Crystal record: TlLaAsCl (R3m)

TlLaAsCl was derived from CsLaAsCl (R3m; itself made from RbPrS2 by substitution) by replacing Cs by Tl.

We optimised the atoms and lattice with plane-wave PBEsol in VASP, keeping the symmetry. We then ran the hybrid PBE0@PBE (GPAW) on the result. For comparison we relaxed it with the machine-learned potential PET-OMAD-S.

Computing times, on virtual CPUs of a shared server
Method | k-points | One run
PBEsol (VASP) | 8×8×8 | not given
PBE0@PBE (GPAW) | 4×4×4 | 8.7 min on 2 CPUs
PET-OMAD-S | n/a | under 1 s on 1 CPU
One run is the wall time to compute the 4-atom cell from scratch, at fixed geometry with those k-points, plus any analysis of its bands, orbitals and charges, which differs between methods.

Spin-orbit coupling is left out of the properties listed below, though the crystal holds Tl.

The crystal is trigonal (R3m). Its primitive cell in POSCAR format:
TlLaAsCl
1.0
-4.2877 0 0
2.1438 3.7132 0
2.1438 -1.2377 -8.0325
Cl As Tl La
1 1 1 1
Direct
0.45 0.225 0.6749
0.5219 0.7609 0.2828
0.0437 0.0219 0.0656
0.9845 0.4922 0.4767

La has 3 As at 2.92 and 3 Cl at 2.94 Å; Tl has 3 As at 3.03 Å.

Property | Method and value
Band gap (eV) | PBEsol gives 1.77, PBE0@PBE gives 3.17
Formation energy (eV/atom) | PBEsol gives −1.255, PET-OMAD-S gives −1.224
Volume per atom (Å³) | PBEsol gives 31.97, PET-OMAD-S gives 31.01
Bulk modulus (GPa) | PET-OMAD-S gives 22
Harmonic-mean hole mass (m_e) | PBEsol gives 0.79

In PBEsol the gap is indirect.

At 0 K, PET-OMAD-S finds no imaginary vibration in a supercell of 16 atoms.